Relaxed structures: Ga4AsBi3

In Ga4AsBi3, every As atom was replaced by P or Sb. Each began in the structure of Ga4AsBi3, and the atoms and the lattice relaxed within its symmetry.

Ga4AsBi3 (R3m), relaxed in r2SCAN (VASP):
{"group": "R3m", "cell": {"a": 4.375, "c": 42.907}, "sites": [["As", "3a", 0, 0, 0.3178], ["Bi", "3a", 0, 0, 0.0647], ["Bi", "3a", 0, 0, 0.5708], ["Bi", "3a", 0, 0, 0.8177], ["Ga", "3a", 0, 0, 0.0005], ["Ga", "3a", 0, 0, 0.2604], ["Ga", "3a", 0, 0, 0.5071], ["Ga", "3a", 0, 0, 0.7539]]}

Ga4AsBi3 (R3m), relaxed in PBEsol (VASP):
{"group": "R3m", "cell": {"a": 4.357, "c": 42.881}, "sites": [["As", "3a", 0, 0, 0.682], ["Bi", "3a", 0, 0, 0.1825], ["Bi", "3a", 0, 0, 0.4292], ["Bi", "3a", 0, 0, 0.9356], ["Ga", "3a", 0, 0, 0.2461], ["Ga", "3a", 0, 0, 0.4927], ["Ga", "3a", 0, 0, 0.7393], ["Ga", "3a", 0, 0, 0.9998]]}

Ga4PBi3 (R3m), relaxed in PBEsol (VASP):
{"group": "R3m", "cell": {"a": 4.316, "c": 42.569}, "sites": [["Bi", "3a", 0, 0, 0.1826], ["Bi", "3a", 0, 0, 0.4282], ["Bi", "3a", 0, 0, 0.9369], ["Ga", "3a", 0, 0, 0.0017], ["Ga", "3a", 0, 0, 0.2467], ["Ga", "3a", 0, 0, 0.4919], ["Ga", "3a", 0, 0, 0.7372], ["P", "3a", 0, 0, 0.682]]}

Ga4SbBi3 (R3m), relaxed in PBEsol (VASP):
{"group": "R3m", "cell": {"a": 4.436, "c": 43.497}, "sites": [["Bi", "3a", 0, 0, 0.0668], ["Bi", "3a", 0, 0, 0.5688], ["Bi", "3a", 0, 0, 0.8177], ["Ga", "3a", 0, 0, 0.0038], ["Ga", "3a", 0, 0, 0.2569], ["Ga", "3a", 0, 0, 0.5059], ["Ga", "3a", 0, 0, 0.7548], ["Sb", "3a", 0, 0, 0.318]]}

Ga4PBi3 (R3m), held on the lattice of Ga4AsBi3, relaxed in r2SCAN (VASP):
{"group": "R3m", "cell": {"a": 4.375, "c": 42.909}, "sites": [["Bi", "3a", 0, 0, 0.1823], ["Bi", "3a", 0, 0, 0.4282], ["Bi", "3a", 0, 0, 0.9364], ["Ga", "3a", 0, 0, 0.0012], ["Ga", "3a", 0, 0, 0.2467], ["Ga", "3a", 0, 0, 0.4922], ["Ga", "3a", 0, 0, 0.7377], ["P", "3a", 0, 0, 0.6825]]}

Ga4PBi3 (R3m), held on the lattice of Ga4AsBi3, relaxed in PBEsol (VASP):
{"group": "R3m", "cell": {"a": 4.357, "c": 42.881}, "sites": [["Bi", "3a", 0, 0, 0.1825], ["Bi", "3a", 0, 0, 0.4282], ["Bi", "3a", 0, 0, 0.9367], ["Ga", "3a", 0, 0, 0.0016], ["Ga", "3a", 0, 0, 0.2467], ["Ga", "3a", 0, 0, 0.492], ["Ga", "3a", 0, 0, 0.7373], ["P", "3a", 0, 0, 0.6822]]}
